Crystal record: NbMo7 (P4/mmm)

The starting structure is a calculated one from the Open Quantum Materials Database.

The geometry is from r2SCAN (VASP, 450 eV cutoff) under symmetry constraints. Values from PBEsol (GPAW) and the machine-learned potential MACE-MPA-0 follow a separate relaxation.

Computing times, on virtual CPUs of a shared Intel Xeon server
Method | k-points | One run
r2SCAN (VASP) | 8×8×6 | not given
r2SCAN (GPAW) | 8×8×6 | 3.4 min on 8 CPUs
PBEsol (GPAW) | 8×8×6 | 3.5 min on 4 CPUs
r2SCAN-L (VASP) | 8×8×6 | not given
SCAN (VASP) | 8×8×6 | not given
MACE-MPA-0 | n/a | under 1 s on 1 CPU
One run is the wall time to compute the 8-atom cell from scratch, at fixed geometry with those k-points, plus any analysis of its bands, orbitals and charges, which differs between methods.

The density of states is a broadened average over interpolated bands, and can be 20% or more from the value at the Fermi level itself. The k-mesh alone can make changes of about 3% in the density of states, so its trend here is hardly resolved.

The crystal is tetragonal (P4/mmm). Its primitive cell in JSON:
{"lattice_angstrom": [[4.4797, 0.0, 0.0], [0.0, 0.0, -4.4797], [0.0, 6.3538, 0.0]], "species": ["Nb", "Mo", "Mo", "Mo", "Mo", "Mo", "Mo", "Mo"], "fractional": [[0.0, 0.0, 0.0], [0.0, 0.0, 0.5], [0.5, 0.5, 0.0], [0.5, 0.5, 0.5], [0.0, 0.5, 0.2526], [0.0, 0.5, 0.7474], [0.5, 0.0, 0.2526], [0.5, 0.0, 0.7474]]}

Property | r2SCAN | PBEsol | MACE-MPA-0
Formation energy (eV/atom) | −0.052 | −0.051 | −0.047
Volume per atom (Å³) | 15.94 | 15.55 | 15.98
Bulk modulus (GPa) | n/a | n/a | 304
Density of states at E_F (states/eV per atom) | 0.51 | 0.55 | n/a

It has no band gap in r2SCAN, and the states at the Fermi level are mainly Mo d.

At 0 K, MACE-MPA-0 finds no imaginary vibration in a supercell of 64 atoms.